Relaxed structures: InGa4BN6

In InGa4BN6, every In atom was replaced by Al, Sc or Y. Each began in the structure of InGa4BN6, and the atoms and the lattice relaxed within its symmetry.

InGa4BN6 (P3m1), unstable to distortion according to a learned potential, relaxed in PBEsol (VASP):
{"group": "P3m1", "cell": {"a": 3.146, "c": 15.549}, "sites": [["B", "1a", 0, 0, 0.3523], ["Ga", "1a", 0, 0, 0.6603], ["Ga", "1a", 0, 0, 0.9961], ["Ga", "1b", "1/3", "2/3", 0.4922], ["Ga", "1b", "1/3", "2/3", 0.8283], ["In", "1b", "1/3", "2/3", 0.1811], ["N", "1a", 0, 0, 0.1181], ["N", "1a", 0, 0, 0.449], ["N", "1a", 0, 0, 0.7842], ["N", "1b", "1/3", "2/3", 0.3201], ["N", "1b", "1/3", "2/3", 0.6161], ["N", "1b", "1/3", "2/3", 0.9521]]}

AlGa4BN6 (P3m1), unstable to distortion according to a learned potential, relaxed in PBEsol (VASP):
{"group": "P3m1", "cell": {"a": 3.081, "c": 15.087}, "sites": [["Al", "1b", "1/3", "2/3", 0.1789], ["B", "1a", 0, 0, 0.339], ["Ga", "1a", 0, 0, 0.0088], ["Ga", "1a", 0, 0, 0.6597], ["Ga", "1b", "1/3", "2/3", 0.4851], ["Ga", "1b", "1/3", "2/3", 0.8341], ["N", "1a", 0, 0, 0.1373], ["N", "1a", 0, 0, 0.4394], ["N", "1a", 0, 0, 0.7877], ["N", "1b", "1/3", "2/3", 0.3048], ["N", "1b", "1/3", "2/3", 0.6131], ["N", "1b", "1/3", "2/3", 0.9621]]}
